Rb2TlAs (Amm2)

This crystal was built from Cs2TlAs (Amm2) by replacing Cs by Rb.

VASP relaxed the cell in r2SCAN, with PBE PAW potentials (As, Rb_sv, Tl_d), a 450 eV cutoff, Gaussian smearing of 0.02 eV. That geometry also served for RPA@r2SCAN (VASP). A copy was also relaxed with the hybrid HSE06 (VASP) and PBEsol (VASP).

Computing times, on virtual CPUs of a shared Intel Xeon server
Method | k-points | One run
r2SCAN (VASP) | 7×6×6 | not given
r2SCAN (GPAW) | 7×6×6 | 3.4 min on 2 CPUs
PBEsol (VASP) | 7×6×6 | not given
rSCAN (GPAW) | 7×6×6 | 6.3 min on 2 CPUs
v2-sregTM (VASP) | 7×6×6 | not given
HSE06 (VASP) | 4×3×3 | not given
CAM-B3LYP (VASP) | 4×3×3 | not given
RPA@r2SCAN (VASP) | n/a | not given
One run is the wall time to compute the 4-atom cell from scratch, at fixed geometry with those k-points, plus any analysis of its bands, orbitals and charges, which differs between methods. Semilocal runs correct the energies, forces and stresses of HSE06 (VASP) and CAM-B3LYP (VASP) for a coarse k-mesh, and a single run's time leaves them out. The RPA's time for a cell covers about twenty starts of its program, on the primitive cell and several k-meshes, which count as one run.

Spin-orbit coupling is left out of the properties listed below, though the crystal holds Tl. The RPA's numerical error is about 5 meV per atom in a crystal with a clear gap and 15 in one without, or at times three times that, so it doesn't resolve smaller differences. The HSE06 k-mesh is coarse, which can put its gap about 0.05 eV off.

Orthorhombic, Amm2 (No. 38), with a = 4.418 Å, b = 5.450 Å, c = 13.301 Å
As 2b (1/2, 0, 0.4271)
Rb 2a (0, 0, 0.9993), 2b (1/2, 0, 0.7028)
Tl 2a (0, 0, 0.2985)

Property | r2SCAN | HSE06 | PBEsol | RPA@r2SCAN
Band gap (eV) | 0.44 | 0.67 | 0.27 | n/a
Formation energy (eV/atom) | −0.409 | −0.318 | −0.267 | −0.361
Volume per atom (Å³) | 40.04 | 40.62 | 38.84 | n/a
Bulk modulus (GPa) | 16 | n/a | 15 | n/a
Harmonic-mean hole mass (m_e) | 0.74 | 0.69 | n/a | n/a
Shear modulus (GPa) | 7 | n/a | 7 | n/a

In r2SCAN the gap is indirect; the valence edge is mainly As p; the conduction edge is mainly Tl p. CAM-B3LYP typically makes a semiconductor's gap 2.5 eV too wide. The hybrid CAM-B3LYP in the program VASP disagrees on the band gap, giving 2.81 eV.

At 0 K, PBEsol finds no imaginary vibration at the zone centre, though the machine-learned potential SevenNet-0 finds a vibration that is very soft or unstable.